Relaxed structures: Cd2P3Cl

Films of Cd2P3Cl with (001) faces were cut to different thicknesses. Each has the bulk's composition, and bare surfaces. Indices refer to the conventional cell of the ordered crystal (C2/c). The in-plane lattice was held at the bulk's, and all atoms relaxed.

Cd2P3Cl (C2/c), relaxed in PBE (VASP):
{"group": "C2/c", "cell": {"a": 8.104, "b": 9.141, "c": 7.657, "beta": 100.49}, "sites": [["Cd", "8f", 0.2419, 0.347, 0.7851], ["Cl", "4e", 0, 0.1364, 0.75], ["P", "4e", 0, 0.3049, 0.25], ["P", "8f", 0.1154, 0.4545, 0.4648]]}

The (001) surface of Cd2P3Cl (C2/c), 3.8 Å film, relaxed in PBE (VASP):
6
Lattice="6.1078 -0.0004 0 -0.7317 6.0638 0 0 0 16.2344" pbc="T T F"
P 2.815 3.295 6.94
Cd 2.173 0.99 7.613
Cl 5.651 0.869 8.117
P 1.479 4.568 8.117
Cd 5.115 4.308 8.621
P 2.903 3.394 9.294

The (001) surface of Cd2P3Cl (C2/c), 11.3 Å film, relaxed in PBE (VASP):
18
Lattice="6.1078 -0.0004 0 -0.7317 6.0638 0 0 0 23.7639" pbc="T T F"
P 2.833 3.272 6.639
Cd 5.138 3.779 7.72
Cd 2.759 0.981 7.913
P 1.531 4.445 7.968
Cl 5.48 0.967 8.172
P 2.175 3.201 9.696
P 4.05 4.108 10.263
Cd 4.254 0.198 11.62
Cl 1.551 0.02 11.882
P 4.607 2.725 11.882
Cd 0.966 3.378 12.144
P 3.167 3.113 13.501
P 3.843 5.082 14.068
Cl 0.349 2.069 15.592
P 2.531 5.572 15.795
Cd 0.009 4.769 15.851
Cd 3.624 2.072 16.044
P 3.851 4.421 17.125

The (001) surface of Cd2P3Cl (C2/c), 15.1 Å film, relaxed in PBE (VASP):
24
Lattice="6.1078 -0.0004 0 -0.7317 6.0638 0 0 0 27.5287" pbc="T T F"
P 2.968 3.185 6.679
Cd 5.254 3.709 7.751
Cd 2.85 0.898 7.954
P 1.632 4.363 7.973
Cl 5.582 0.868 8.149
P 2.256 3.105 9.693
P 4.168 4.012 10.254
Cd 4.389 0.114 11.579
P 4.716 2.64 11.885
Cl 0.931 6.04 11.917
Cd 1.071 3.334 12.103
P 3.261 3.078 13.499
P 3.961 5.067 14.029
Cd 0.044 4.812 15.426
Cl 0.183 2.106 15.612
P 2.506 5.505 15.643
Cd 3.565 1.967 15.95
P 3.054 4.133 17.274
P 4.966 5.041 17.835
Cl 2.372 1.214 19.379
Cd 5.103 1.184 19.574
P 5.59 3.782 19.555
Cd 1.968 4.436 19.778
P 4.254 4.96 20.85
